Relaxed structures from a DFT study of Br on O's site in TiO2 (I41/amd)

They can include metastable forms and reference structures, such as a clean host or a free molecule. Learned potentials proposed many of the starting structures, and made any amorphous part.

A periodic cell (BrO47Ti24, charge +7), relaxed in r2SCAN:
72
Lattice="0 0 9.58 -7.5551 7.5551 0 -9.4438 -1.8888 4.79" pbc="T T T"
Br -2.024 0.819 0.706
O -3.722 0.914 1.207
Ti -3.985 2.991 1.216
Ti -7.308 6.43 1.396
O -9.439 6.839 1.523
O -5.733 2.915 1.55
O -7.546 2.843 3.14
O -3.719 2.905 3.111
O -11.33 6.484 3.174
O -7.554 6.476 3.184
Ti -9.445 2.94 3.539
Ti -5.72 -1.043 3.642
Ti -5.692 2.807 3.597
Ti -9.482 6.614 3.707
O -5.686 0.898 3.931
O -1.882 0.939 3.932
O -9.346 1.004 3.982
O -13.166 4.651 4.006
O -9.438 4.727 4.015
O -5.585 4.681 3.994
O -9.498 -1.236 5.324
O -5.676 2.789 5.543
O -5.635 -0.989 5.554
O -13.028 2.82 5.596
O -9.473 2.852 5.621
O -9.391 6.63 5.576
Ti -5.669 0.922 5.859
Ti -1.878 0.951 5.927
Ti -9.255 1.107 5.963
Ti -13.061 4.721 6
Ti -5.624 4.676 5.981
Ti -9.367 4.763 6.02
O -11.254 0.511 6.177
O -7.528 0.802 6.325
O -3.791 0.927 6.317
O -14.983 4.634 6.402
O -7.512 4.625 6.353
O -11.238 4.754 6.439
O -1.81 0.888 7.844
O -9.483 0.943 7.857
O -5.716 0.896 7.921
O -5.656 4.746 7.999
O -13.127 4.77 8.006
O -9.336 4.952 7.988
Ti -3.91 0.924 8.163
Ti -7.499 4.446 8.297
Ti -7.592 0.807 8.367
Ti -14.945 4.629 8.424
Ti -11.213 4.759 8.392
Ti -11.344 0.994 8.469
O -7.608 2.731 8.72
O -7.607 -1.015 8.756
O -11.213 2.874 8.756
O -3.794 2.703 8.858
O -11.301 6.716 8.922
O -7.594 4.8 10.197
O -11.383 0.949 10.325
O -7.543 0.923 10.328
O -15.083 4.673 10.366
O -11.324 4.684 10.394
Ti -7.592 -1.03 10.694
Ti -7.625 2.749 10.752
Ti -11.348 2.813 10.786
Ti -11.589 6.416 10.855
O -9.428 -0.795 11.039
O -5.76 -0.908 11.196
O -13.207 2.78 11.2
O -9.447 2.875 11.166
O -11.31 2.746 12.748
O -7.613 -1.198 12.751
Ti -9.377 -0.666 12.933
Ti -13.188 2.791 13.157

A periodic cell (BrO95Ti48, charge +7), relaxed in r2SCAN:
144
Lattice="0 -7.5551 9.58 0 7.5551 9.58 -11.3326 -7.5551 0" pbc="T T T"
O -3.735 -2.868 0.806
Ti -7.468 -4.725 1.163
O -1.888 -0.708 1.528
O -5.642 -4.7 1.59
O -7.559 -4.727 3.173
O -3.776 -4.731 3.169
O -3.78 -1.073 3.194
O -0.026 -1.042 3.227
Ti -9.397 -4.736 3.633
Ti -5.665 -4.705 3.596
Ti -9.306 -8.503 3.688
Ti -5.757 -0.948 3.692
Ti -1.967 -0.976 3.791
O -9.514 -6.615 3.993
O -5.686 -6.611 3.978
O -1.872 -2.85 4.012
O -5.692 -2.838 4.018
O -1.888 0.931 4.006
O -9.381 -8.499 5.597
O -9.433 -4.725 5.574
O -5.673 -4.725 5.573
O -1.93 -4.73 5.579
O -1.954 -0.962 5.635
O -5.703 -0.949 5.612
O -1.909 2.837 5.612
Ti -5.78 -6.607 5.903
Ti -9.394 -10.405 6.003
Ti -9.471 -6.603 5.98
Ti -5.686 -2.866 6.011
Ti -1.902 -2.913 6.021
Ti -9.425 -2.815 5.974
Ti -1.909 0.947 6.032
Ti -5.643 0.954 5.994
O -3.79 -6.615 6.315
O -11.327 -10.363 6.388
O -7.589 -6.599 6.375
O -11.33 -2.939 6.356
O -7.571 -2.853 6.414
O -3.787 -2.849 6.413
O -3.778 0.944 6.396
O -0.02 0.906 6.387
O -1.771 -6.741 7.847
O -5.712 -6.607 7.95
O -9.435 -10.369 7.975
O -9.47 -6.637 7.964
O -5.662 -2.936 8.006
O -1.884 -2.911 7.984
O -9.494 -2.668 7.992
O -1.894 0.919 7.979
O -5.655 0.971 7.98
O -1.828 4.939 7.992
Ti -3.899 -6.631 8.134
Ti -11.316 -10.31 8.304
Ti -11.32 -3.081 8.284
Ti -0.007 0.861 8.345
Ti -7.529 -10.387 8.392
Ti -7.613 -6.607 8.393
Ti -7.565 -2.831 8.393
Ti -3.781 -2.841 8.359
Ti -7.528 0.932 8.393
Ti -3.792 0.947 8.37
O -11.264 -12.223 8.787
O -7.582 -8.493 8.793
O -7.653 -4.718 8.781
O -7.458 -0.951 8.786
O -3.792 -0.977 8.771
O -0.028 -0.954 8.816
O -0.016 2.768 8.752
O -3.711 2.86 8.764
O -3.782 -8.384 8.927
O -3.733 -4.88 8.888
O -0.076 -6.887 10.12
O -0.035 4.838 10.21
Br -2.044 -6.721 10.297
O -3.778 0.939 10.347
O -7.57 -10.395 10.367
O -11.316 -6.584 10.38
O -7.612 -6.602 10.368
O -7.561 -2.829 10.369
O -3.678 -2.834 10.373
O -0.03 -2.815 10.418
O -7.495 0.937 10.359
Ti -7.667 -8.5 10.745
Ti -7.434 -0.95 10.75
Ti -11.119 -12.104 10.8
Ti -7.659 -4.714 10.753
Ti -3.999 -4.568 10.831
Ti -3.755 -0.921 10.76
Ti -0.026 -0.885 10.831
Ti -3.762 2.782 10.776
Ti -0.019 2.801 10.815
Ti -4.052 -8.707 10.87
O -3.729 -6.644 10.85
O -1.799 -5.155 11.011
Ti -11.113 -1.091 11.018
O -9.395 -12.366 11.149
O -9.477 -8.525 11.186
O -5.771 -8.505 11.199
O -5.73 -4.716 11.165
O -9.479 -4.628 11.179
O -5.618 -0.994 11.184
O -9.364 -0.903 11.192
O -1.89 -0.919 11.174
O -1.88 2.87 11.167
O -0.041 -4.666 12.686
O -3.708 -4.62 12.714
O -0.003 2.837 12.747
O -7.582 -8.49 12.79
O -7.555 -4.733 12.767
O -7.512 -0.945 12.778
O -3.76 -0.941 12.76
O -0.009 -0.922 12.768
Ti -9.457 -8.521 13.182
Ti -9.44 -4.695 13.194
Ti -5.713 -4.72 13.233
Ti -5.615 -0.969 13.196
Ti -1.895 -0.943 13.156
Ti -1.909 2.836 13.156
Ti -1.885 -4.714 13.336
O -1.88 0.95 13.537
O -9.456 -10.397 13.572
O -9.42 -6.604 13.554
O -5.594 -6.608 13.584
O -9.432 -2.825 13.58
O -5.643 -2.841 13.592
O -1.866 -2.824 13.588
O -9.471 -8.504 15.148
O -1.835 -0.927 15.146
O -9.383 -4.706 15.159
O -5.655 -4.716 15.167
O -5.65 -0.948 15.163
Ti -9.334 -6.624 15.47
Ti -1.851 0.945 15.488
Ti -5.655 -2.817 15.59
Ti -1.877 -2.75 15.575
O -11.27 -6.436 15.819
O -7.531 -6.586 15.972
O -7.522 -2.84 15.988
O -3.743 -2.828 16.005
O -9.454 -6.793 17.542
O -5.627 -2.778 17.589
Ti -11.229 -6.328 17.682
Ti -3.742 -2.826 17.948
O -7.576 -4.729 18.35

A periodic cell (BrO95Ti48, charge +6, atomic moments summing to 0.9 μB), relaxed in r2SCAN:
144
Lattice="0 -7.5551 9.58 0 7.5551 9.58 -11.3326 -7.5551 0" pbc="T T T"
O -3.784 -2.837 0.808
Br -9.554 -6.58 1.185
Ti -7.369 -4.509 1.232
O -5.631 -4.804 1.594
O -1.921 -0.897 1.609
O -11.289 -8.495 3.171
O -3.789 -4.694 3.193
O -7.583 -4.614 3.169
O -3.786 -0.941 3.2
Ti -9.421 -4.664 3.748
Ti -5.638 -4.713 3.653
Ti -1.949 -0.921 3.654
Ti -9.419 -8.547 3.752
O -9.393 -6.601 3.991
O -5.721 -6.607 3.993
O -5.673 -2.823 4.005
O -1.859 -2.827 3.99
O -1.86 0.954 3.996
O -9.419 -8.513 5.611
O -9.432 -4.688 5.613
O -5.676 -4.709 5.585
O -1.897 -4.721 5.567
O -5.671 -0.939 5.585
O -1.918 -0.943 5.59
O -1.918 2.848 5.605
Ti -5.59 0.949 5.95
Ti -9.449 -10.47 6.007
Ti -9.424 -6.603 5.992
Ti -5.685 -6.607 5.976
Ti -1.914 -2.856 5.97
Ti -9.442 -2.753 6.032
Ti -5.648 -2.806 5.992
Ti -1.891 0.949 5.981
O -11.323 -6.583 6.343
O -0.003 -2.75 6.349
O -7.561 -6.603 6.372
O -3.819 -6.587 6.367
O -7.561 -2.818 6.415
O -3.772 -2.826 6.398
O -3.764 0.947 6.373
O -0.006 4.733 6.428
O -1.94 -6.682 7.908
O -9.443 -6.57 7.942
O -1.877 0.987 7.948
O -9.492 -10.57 7.988
O -5.687 -6.619 7.966
O -1.849 -2.959 7.986
O -5.665 -2.79 7.987
O -9.452 -2.695 8.006
O -5.637 0.937 7.967
O -1.889 4.796 8.001
Ti -7.506 0.945 8.202
Ti -7.57 -10.379 8.349
Ti -7.554 -6.608 8.341
Ti -0.012 -2.583 8.267
Ti -0.001 1.05 8.278
Ti -0.014 4.695 8.344
Ti -3.81 -6.613 8.39
Ti -7.54 -2.842 8.353
Ti -3.77 -2.842 8.389
Ti -3.755 0.945 8.388
O -11.314 -8.415 8.679
O -7.622 -8.516 8.757
O -3.838 -8.5 8.801
O -11.307 -4.681 8.765
O -7.576 -4.7 8.768
O -3.804 -4.73 8.79
O -3.695 -0.95 8.767
O -3.753 2.839 8.789
O -7.505 -0.853 8.897
O -0.038 6.687 9.018
O -0.089 -5.382 9.382
O -11.316 -10.289 10.251
O -7.547 -6.611 10.33
O -0.029 0.933 10.305
O -7.551 -10.33 10.379
O -3.773 -6.605 10.372
O -7.568 -2.886 10.389
O -3.836 -2.83 10.36
O -3.751 0.936 10.354
O -0.029 4.592 10.43
Ti -3.717 -0.954 10.743
Ti -3.848 -8.502 10.765
Ti -11.327 -8.417 10.814
Ti -7.567 -8.437 10.776
Ti -7.572 -4.78 10.778
Ti -3.869 -4.731 10.764
Ti -7.382 -1.149 10.809
O -7.809 0.953 10.777
Ti -0.001 2.71 10.849
Ti -3.717 2.82 10.755
Ti -0.217 -4.383 10.906
Ti -0.181 6.268 10.892
O -9.443 -12.307 11.04
O -9.461 -0.876 11.021
O -9.452 -8.475 11.168
O -5.686 -8.482 11.185
O -9.451 -4.773 11.181
O -5.697 -4.735 11.192
O -1.973 -4.629 11.233
O -1.878 -0.983 11.171
O -5.638 -0.867 11.17
O -1.887 2.802 11.19
O -11.298 -12.285 12.748
O -7.591 -1.032 12.745
O -0.005 -0.902 12.736
O -7.569 -8.497 12.752
O -7.572 -4.723 12.761
O -3.809 -4.729 12.797
O -3.786 -0.974 12.759
O -0.006 2.772 12.771
Ti -9.435 -8.484 13.157
Ti -5.683 -8.497 13.187
Ti -9.437 -4.743 13.159
Ti -5.696 -4.707 13.198
Ti -1.979 -4.712 13.247
Ti -1.91 -0.953 13.177
Ti -5.634 -0.94 13.221
Ti -1.914 2.841 13.182
O -1.941 0.937 13.548
O -9.49 -10.357 13.589
O -9.433 -6.615 13.575
O -5.678 -6.608 13.581
O -9.478 -2.858 13.58
O -5.69 -2.828 13.587
O -1.852 -2.833 13.589
O -1.913 -0.948 15.148
O -9.442 -8.485 15.161
O -9.451 -4.738 15.163
O -5.678 -4.714 15.17
O -5.671 -0.944 15.163
Ti -9.466 -6.611 15.543
Ti -1.994 0.942 15.5
Ti -5.66 -2.842 15.577
Ti -1.923 -2.811 15.585
O -7.543 -6.598 15.941
O -0.033 0.939 15.887
O -7.576 -2.827 15.994
O -3.79 -2.827 15.991
O -9.46 -6.655 17.513
O -5.695 -2.873 17.574
Ti -0.082 0.786 17.763
Ti -3.798 -2.83 17.984
O -7.524 -4.814 18.473

A periodic cell (BrO47Ti24, charge +6, atomic moments summing to 0.9 μB), relaxed in r2SCAN:
72
Lattice="0 0 9.58 -7.5551 7.5551 0 -9.4438 -1.8888 4.79" pbc="T T T"
Ti -3.87 2.749 1.192
Ti -7.718 6.251 1.258
O -5.724 2.792 1.639
O -9.456 6.716 1.568
O -7.505 6.666 3.113
O -7.618 2.641 3.219
O -3.833 2.791 3.21
O -11.31 6.637 3.166
Ti -5.621 -0.959 3.444
Ti -5.704 2.797 3.587
Ti -9.479 3.05 3.565
Ti -9.451 6.743 3.576
O -9.368 4.804 3.913
O -1.849 1.003 3.976
O -5.756 4.676 3.998
O -5.659 0.859 4.092
O -13.141 4.786 4.085
O -9.502 0.521 4.412
O -9.472 2.983 5.541
O -9.422 6.668 5.531
O -13.275 2.767 5.597
O -5.678 2.877 5.615
O -5.951 -0.961 5.898
Br -7.688 -0.96 5.974
Ti -1.907 1.009 5.961
Ti -5.526 1.133 6.009
Ti -13.048 4.498 5.996
Ti -5.656 4.741 6.044
Ti -9.392 4.889 6.03
Ti -9.668 1.292 6.066
O -7.59 0.868 6.236
O -15.114 4.754 6.214
O -3.783 0.829 6.352
O -11.429 0.993 6.413
O -7.546 4.734 6.428
O -11.295 4.792 6.384
O -9.433 0.925 7.923
O -1.939 0.938 7.918
O -5.721 1.004 7.934
O -13.252 4.612 7.938
O -9.437 4.835 7.982
O -5.687 4.81 8.017
Ti -3.802 0.935 8.389
Ti -11.423 0.991 8.407
Ti -7.552 4.62 8.368
Ti -11.329 4.73 8.409
Ti -7.575 0.936 8.464
Ti -15.091 4.632 8.471
O -7.585 2.816 8.745
O -7.493 -0.972 8.756
O -11.287 2.848 8.791
O -3.834 2.832 8.772
O -11.408 6.608 8.775
O -7.577 6.752 9.037
O -3.813 0.931 10.341
O -7.596 0.89 10.353
O -11.431 0.967 10.378
O -7.608 4.559 10.402
O -15.115 4.701 10.359
O -11.325 4.729 10.374
Ti -11.328 6.594 10.726
Ti -7.555 -0.994 10.762
Ti -11.344 2.844 10.787
Ti -7.61 2.685 10.868
O -9.456 -0.936 11.115
O -5.66 -0.941 11.155
O -9.477 2.825 11.199
O -13.233 2.873 11.218
O -7.557 -1.004 12.71
O -11.331 2.795 12.808
Ti -9.508 -1.021 13
Ti -13.222 2.809 13.163

A periodic cell (BrO95Ti48, charge +6, atomic moments summing to 0.9 μB), relaxed in r2SCAN:
144
Lattice="0 -7.5551 9.58 0 7.5551 9.58 -11.3326 -7.5551 0" pbc="T T T"
O -3.778 -2.832 0.806
Br -9.565 -6.595 1.204
Ti -7.371 -4.507 1.224
O -5.632 -4.797 1.59
O -1.926 -0.887 1.614
O -11.283 -8.482 3.16
O -3.787 -4.686 3.192
O -7.59 -4.619 3.159
O -3.784 -0.947 3.203
Ti -5.639 -4.711 3.647
Ti -5.679 -0.941 3.61
Ti -9.426 -4.661 3.747
Ti -1.947 -0.921 3.655
Ti -9.419 -8.547 3.754
O -9.387 -6.6 3.995
O -5.72 -6.604 3.991
O -5.681 -2.823 4.004
O -1.846 -2.824 3.993
O -1.858 0.954 3.998
O -9.423 -8.514 5.614
O -9.435 -4.688 5.613
O -5.672 -4.708 5.582
O -1.899 -4.718 5.57
O -5.668 -0.938 5.586
O -1.906 -0.943 5.592
O -1.904 2.848 5.598
Ti -5.581 0.952 5.947
Ti -9.444 -10.465 6.018
Ti -9.42 -6.602 5.993
Ti -5.683 -6.603 5.976
Ti -1.909 -2.851 5.977
Ti -5.645 -2.807 5.993
Ti -9.441 -2.75 6.03
Ti -1.884 0.952 5.981
O -11.319 -6.59 6.345
O -11.331 -10.332 6.375
O -7.558 -6.601 6.373
O -3.816 -6.592 6.369
O -7.56 -2.822 6.415
O -3.771 -2.824 6.398
O -3.756 0.95 6.373
O 0 4.73 6.423
O -1.935 -6.659 7.917
O -9.439 -6.582 7.944
O -9.473 -10.554 7.996
O -5.684 -6.61 7.965
O -1.857 -2.938 7.989
O -5.665 -2.792 7.987
O -9.451 -2.676 8.008
O -5.629 0.945 7.965
O -1.871 0.976 7.951
O -1.879 4.813 7.998
Ti -7.497 0.947 8.205
Ti -7.557 -10.372 8.349
Ti -7.548 -6.605 8.343
Ti -11.329 -6.535 8.281
Ti -0.008 -2.643 8.296
Ti -0.009 4.689 8.342
Ti -3.806 -6.61 8.391
Ti -7.54 -2.839 8.352
Ti -3.77 -2.836 8.392
Ti -3.75 0.949 8.39
O -11.308 -8.448 8.694
O -11.3 -4.683 8.746
O -7.605 -8.511 8.762
O -3.831 -8.496 8.8
O -7.583 -4.698 8.769
O -3.804 -4.725 8.791
O -3.706 -0.946 8.773
O -3.737 2.843 8.787
O -7.493 -0.854 8.891
O -0.038 6.762 9.045
O -0.061 -5.147 9.195
O -7.544 -6.606 10.334
O -0.001 -2.712 10.306
O -0.016 0.946 10.298
O -7.558 -10.328 10.381
O -3.787 -6.605 10.371
O -7.563 -2.882 10.388
O -3.807 -2.827 10.366
O -3.751 0.943 10.355
O -0.038 4.602 10.407
Ti -3.712 -0.946 10.747
O -7.821 0.951 10.74
Ti -3.849 -8.499 10.765
Ti -11.324 -8.397 10.821
Ti -7.564 -8.434 10.779
Ti -11.328 -4.831 10.839
Ti -7.567 -4.776 10.781
Ti -3.858 -4.728 10.763
Ti -7.374 -1.146 10.807
Ti -3.714 2.826 10.755
Ti -0.205 -4.382 10.867
Ti -0.191 6.279 10.878
O -9.448 -12.321 11.021
O -9.456 -0.877 11.015
O -9.448 -8.466 11.172
O -5.685 -8.485 11.188
O -9.447 -4.756 11.181
O -5.69 -4.726 11.191
O -1.95 -4.696 11.211
O -5.633 -0.861 11.17
O -1.876 -0.947 11.178
O -1.882 2.806 11.19
O -11.287 -12.29 12.726
O -7.591 -1.027 12.741
O -0.001 -0.885 12.745
O -7.565 -8.488 12.756
O -7.566 -4.721 12.761
O -3.793 -4.71 12.79
O -3.783 -0.974 12.764
O -0.002 2.777 12.766
Ti -9.432 -8.479 13.16
Ti -9.434 -4.738 13.161
Ti -5.686 -4.703 13.192
Ti -1.958 -4.713 13.236
Ti -5.631 -0.938 13.223
Ti -1.905 -0.947 13.18
Ti -1.91 2.844 13.184
O -9.487 -10.354 13.59
O -9.427 -6.608 13.579
O -5.664 -6.603 13.578
O -9.478 -2.855 13.584
O -5.688 -2.825 13.586
O -1.837 -2.832 13.581
O -1.94 0.943 13.554
O -1.908 -0.945 15.149
O -9.438 -8.481 15.162
O -9.44 -4.733 15.165
O -5.671 -4.712 15.167
O -5.666 -0.942 15.162
Ti -9.45 -6.607 15.545
Ti -1.992 0.946 15.507
Ti -5.651 -2.841 15.576
Ti -1.913 -2.809 15.579
O -7.533 -6.6 15.941
O -0.025 0.947 15.894
O -7.567 -2.824 15.994
O -3.78 -2.83 15.988
O -9.445 -6.642 17.516
O -5.682 -2.868 17.571
Ti -0.07 0.866 17.76
Ti -3.786 -2.826 17.981
O -7.508 -4.806 18.466

A periodic cell (BrO47Ti24, charge +6, atomic moments summing to 0.9 μB), relaxed in r2SCAN:
72
Lattice="0 0 9.58 -7.5551 7.5551 0 -9.4438 -1.8888 4.79" pbc="T T T"
Br -1.8 1.024 1.121
O -3.54 0.97 1.174
Ti -3.99 3.05 1.219
Ti -7.376 6.246 1.257
O -9.397 6.693 1.41
O -5.727 2.698 1.614
O -11.276 6.55 3.132
O -7.576 6.657 3.121
O -7.624 2.624 3.209
O -3.779 2.968 3.161
Ti -9.449 3.095 3.509
Ti -5.634 -0.937 3.589
Ti -5.71 2.826 3.621
Ti -9.43 6.709 3.652
O -9.382 4.811 3.917
O -5.587 0.937 3.985
O -1.948 1.001 3.956
O -13.118 4.712 3.97
O -5.773 4.71 3.96
O -9.364 0.134 4.698
O -5.676 -0.922 5.549
O -9.475 2.945 5.474
O -9.427 6.651 5.549
O -5.642 2.838 5.56
O -13.267 2.9 5.587
Ti -5.636 0.962 5.933
Ti -1.847 0.986 5.974
Ti -5.649 4.707 5.975
Ti -13.159 4.8 5.968
Ti -9.409 4.825 6.044
Ti -9.258 1.281 6.111
O -11.358 0.963 6.237
O -7.485 1.047 6.409
O -3.762 0.989 6.361
O -7.535 4.713 6.407
O -15.07 4.779 6.367
O -11.297 4.782 6.396
O -9.485 0.9 7.929
O -1.85 0.918 7.901
O -5.658 0.9 7.979
O -13.197 4.723 7.961
O -5.654 4.712 7.984
O -9.416 4.811 7.97
Ti -3.804 0.965 8.223
Ti -7.515 0.874 8.384
Ti -7.513 4.587 8.356
Ti -15.063 4.697 8.375
Ti -11.324 4.766 8.356
Ti -11.385 1.057 8.465
O -7.547 -0.979 8.742
O -7.608 2.784 8.766
O -11.257 2.883 8.763
O -3.814 2.757 8.886
O -11.324 6.695 8.869
O -7.518 6.619 8.964
O -7.632 0.872 10.333
O -15.019 4.689 10.342
O -11.313 0.967 10.356
O -7.435 4.551 10.412
O -11.393 4.68 10.378
Ti -7.505 -1.018 10.71
Ti -7.623 2.646 10.799
Ti -11.348 2.813 10.814
Ti -11.45 6.429 10.783
O -9.408 -0.995 11.084
O -5.647 -0.797 11.134
O -13.211 2.804 11.204
O -9.459 2.943 11.153
O -7.49 -1.048 12.687
O -11.295 2.682 12.779
Ti -9.347 -1.164 12.979
Ti -13.21 2.847 13.15

A periodic cell (BrO95Ti48, charge +6, atomic moments summing to 0.9 μB), relaxed in r2SCAN:
144
Lattice="0 -7.5551 9.58 0 7.5551 9.58 -11.3326 -7.5551 0" pbc="T T T"
O -3.796 -2.899 0.807
Ti -7.482 -4.732 1.182
O -1.889 -0.889 1.45
O -5.657 -4.754 1.615
O -7.541 -4.743 3.223
O -3.782 -4.746 3.18
O -3.765 -1.045 3.168
O -0.06 -0.967 3.18
Ti -5.658 -4.722 3.623
Ti -5.717 -0.947 3.639
Ti -9.404 -8.484 3.653
Ti -9.368 -4.72 3.673
Ti -1.928 -0.993 3.743
O -9.496 -6.604 3.997
O -5.679 -6.623 4.002
O -1.889 -2.869 4.002
O -5.666 -2.839 4.006
O -1.954 0.941 3.986
O -9.432 -8.499 5.59
O -1.896 -4.752 5.58
O -9.426 -4.709 5.606
O -5.672 -4.727 5.592
O -5.681 -0.954 5.58
O -1.931 -0.966 5.609
O -1.928 2.855 5.611
Ti -5.761 -6.62 5.948
Ti -9.441 -10.415 5.965
Ti -9.463 -6.609 5.98
Ti -5.697 -2.853 5.994
Ti -1.912 -2.925 5.996
Ti -9.425 -2.811 6
Ti -1.929 0.938 5.992
O -0.021 -2.747 6.333
O -0.028 0.971 6.341
O -7.587 -6.618 6.375
O -3.807 -6.611 6.355
O -7.561 -2.83 6.406
O -3.777 -2.836 6.413
O -3.792 0.941 6.369
O -0.012 4.723 6.429
O -1.881 -6.654 7.926
O -9.474 -6.564 7.949
O -1.908 0.969 7.939
O -9.51 -10.531 7.98
O -5.712 -6.636 7.966
O -1.861 -3.031 7.983
O -5.66 -2.886 7.993
O -9.461 -2.779 8.001
O -5.668 0.926 7.967
O -1.901 4.838 8.005
Ti -3.844 -6.622 8.194
Ti -0.013 -2.574 8.244
Ti -11.331 -2.876 8.344
Ti -3.784 -2.835 8.346
Ti -3.8 0.939 8.337
Ti -0.016 1.047 8.278
Ti -7.583 -10.406 8.384
Ti -7.595 -6.621 8.385
Ti -7.554 -2.841 8.407
Ti -7.545 0.934 8.39
O -0.03 -0.859 8.67
O -7.668 -8.515 8.764
O -7.591 -4.726 8.789
O -7.519 -0.952 8.801
O -3.727 -0.979 8.751
O -3.777 2.841 8.765
O -0.056 2.861 8.778
O -3.832 -8.414 8.901
O -3.825 -4.837 8.901
O -11.319 -0.914 8.997
O -11.246 -13.107 9.516
O -0.049 -2.766 10.216
O -3.795 0.929 10.326
O -0.005 0.914 10.31
O -7.496 -10.39 10.358
O -7.606 -6.627 10.353
O -11.294 -2.975 10.438
O -7.581 -2.842 10.384
O -3.819 -2.789 10.373
O -7.591 0.948 10.37
Ti -7.632 -8.519 10.741
Br -1.82 -6.574 10.746
Ti -3.968 -8.716 10.815
O -3.561 -6.612 10.823
Ti -7.642 -4.746 10.753
Ti -3.996 -4.523 10.813
Ti -7.511 -0.947 10.766
Ti -3.788 -0.899 10.772
Ti -0.026 -0.889 10.804
Ti -3.783 2.759 10.779
Ti -11.135 -11.955 10.927
Ti -11.18 -1.296 10.896
Ti -0.026 2.694 10.852
O -1.919 -4.749 11.039
O -9.372 -12.145 11.242
O -9.477 -8.558 11.163
O -5.713 -8.424 11.168
O -9.47 -4.774 11.191
O -5.732 -4.81 11.177
O -1.905 -0.954 11.161
O -9.442 -0.881 11.188
O -5.672 -0.928 11.181
O -1.905 2.785 11.18
O -3.787 -0.955 12.747
O -0.017 -0.921 12.725
O -7.569 -8.535 12.755
O -7.568 -4.702 12.775
O -0.053 -4.733 12.758
O -3.774 -4.62 12.751
O -7.57 -0.954 12.774
O -0.018 2.765 12.774
Ti -9.444 -8.516 13.172
Ti -9.444 -4.721 13.178
Ti -5.723 -4.721 13.232
Ti -5.674 -0.957 13.183
Ti -1.921 -0.939 13.152
Ti -1.919 2.807 13.162
Ti -1.941 -4.668 13.328
O -9.417 -6.623 13.543
O -9.499 -10.391 13.594
O -5.634 -6.616 13.572
O -9.49 -2.831 13.564
O -5.681 -2.834 13.581
O -1.861 -2.814 13.585
O -1.912 0.927 13.568
O -9.434 -8.505 15.145
O -9.463 -4.725 15.146
O -5.677 -4.717 15.166
O -5.68 -0.951 15.163
O -1.917 -0.945 15.157
Ti -9.363 -6.614 15.495
Ti -1.879 0.93 15.536
Ti -5.671 -6.616 15.554
Ti -5.702 -2.817 15.574
Ti -1.908 -2.767 15.616
O -11.318 -6.64 15.88
O -7.535 -6.596 15.946
O -7.582 -2.834 15.98
O -3.792 -2.828 15.996
O -9.417 -6.675 17.485
O -5.686 -2.795 17.565
Ti -11.267 -6.817 17.763
Ti -3.81 -2.851 17.936
O -7.548 -4.736 18.37

A periodic cell (BrO47Ti24, charge +7), relaxed in HSE06:
72
Lattice="0 0 9.58 -7.5551 7.5551 0 -9.4438 -1.8888 4.79" pbc="T T T"
Ti -3.778 2.838 1.162
Ti -7.508 6.245 1.164
O -5.648 2.777 1.602
O -9.335 6.636 1.636
O -7.554 2.663 3.14
O -3.794 2.783 3.174
O -11.322 6.648 3.162
O -7.526 6.689 3.322
Ti -9.456 2.784 3.482
Ti -9.587 6.373 3.55
Ti -5.63 -1.005 3.606
Ti -5.691 2.712 3.588
O -1.515 0.936 3.777
O -9.381 4.645 3.905
O -5.643 0.892 4.012
O -5.675 4.628 3.975
O -13.147 4.7 3.997
O -9.436 0.774 4.186
O -9.514 6.673 5.449
O -5.723 -0.978 5.551
O -13.21 2.822 5.568
O -5.719 2.805 5.576
O -9.409 2.961 5.556
Ti -5.679 0.88 5.938
Ti -13.177 4.695 5.949
Ti -9.449 1.288 5.955
Ti -5.618 4.639 5.994
Ti -9.456 4.869 6.025
Ti -1.989 0.991 6.06
O -7.622 0.9 6.428
O -3.807 0.933 6.367
O -11.258 0.953 6.443
O -15.145 4.694 6.445
O -11.31 4.76 6.385
O -7.525 4.841 6.392
Br -9.421 -0.955 7.821
O -1.887 0.955 7.906
O -9.404 4.849 7.926
O -5.633 0.88 7.956
O -13.161 4.744 7.963
O -5.649 4.753 7.95
O -9.431 0.845 8.11
Ti -7.37 1.164 8.341
Ti -7.5 4.758 8.27
Ti -3.775 0.982 8.396
Ti -11.505 1.178 8.384
Ti -14.895 4.463 8.383
Ti -11.268 4.818 8.38
O -7.885 -0.959 8.566
O -7.568 2.89 8.7
O -3.786 2.83 8.787
O -11.278 2.901 8.765
O -11.297 6.638 8.8
O -7.517 6.748 8.97
O -7.444 0.86 10.238
O -11.419 0.894 10.266
O -3.698 0.955 10.341
O -14.985 4.751 10.264
O -7.546 4.572 10.352
O -11.248 4.727 10.362
Ti -11.28 6.651 10.726
Ti -7.415 -1.018 10.849
Ti -7.504 2.663 10.816
Ti -11.336 2.887 10.781
O -9.423 -0.946 11.149
O -5.597 -0.952 11.157
O -9.432 2.707 11.179
O -13.201 2.825 11.18
O -7.512 -0.998 12.698
O -11.304 2.764 12.738
Ti -9.423 -0.955 12.947
Ti -13.2 2.821 13.164
